Relaxed structures: HfZrO4

In HfZrO4 at 3 GPa, every Hf atom was replaced by Si or Ti. Each began in the structure of HfZrO4, and the atoms and the lattice relaxed at 3 GPa within its symmetry.

SiZrO4 (P-4m2), at 3 GPa, relaxed in PBEsol (ABINIT):
{"group": "P-4m2", "cell": {"a": 3.306, "c": 5.387}, "sites": [["O", "2g", 0, 0.5, 0.3104], ["O", "2g", 0, 0.5, 0.8616], ["Si", "1a", 0, 0, 0], ["Zr", "1c", 0.5, 0.5, 0.5]]}

TiZrO4 (P-4m2), at 3 GPa, relaxed in PBEsol (ABINIT):
{"group": "P-4m2", "cell": {"a": 3.467, "c": 5.103}, "sites": [["O", "2g", 0, 0.5, 0.3006], ["O", "2g", 0, 0.5, 0.824], ["Ti", "1a", 0, 0, 0], ["Zr", "1c", 0.5, 0.5, 0.5]]}
